Relaxed structures: MoTe2

The crystal structure of MoTe2 at 1 GPa was changed from trigonal prismatic (2H) to R3m or octahedral (1T). The composition was held, and the atoms and the lattice relaxed at 1 GPa within each structure's symmetry.

MoTe2 (P63/mmc), at 1 GPa, relaxed in rev-vdW-DF2 (Quantum ESPRESSO):
{"group": "P6_3/mmc", "cell": {"a": 3.532, "c": 13.878}, "sites": [["Mo", "2c", "1/3", "2/3", 0.25], ["Te", "4f", "1/3", "2/3", 0.6189]]}

MoTe2 (R3m), at 1 GPa, relaxed in rev-vdW-DF2 (Quantum ESPRESSO):
{"group": "R3m", "cell": {"a": 3.541, "c": 20.765}, "sites": [["Mo", "3a", 0, 0, 0.3332], ["Te", "3a", 0, 0, 0.5792], ["Te", "3a", 0, 0, 0.754]]}

MoTe2 (P-3m1), at 1 GPa, relaxed in rev-vdW-DF2 (Quantum ESPRESSO):
{"group": "P-3m1", "cell": {"a": 3.52, "c": 6.999}, "sites": [["Mo", "1a", 0, 0, 0], ["Te", "2d", "1/3", "2/3", 0.2639]]}
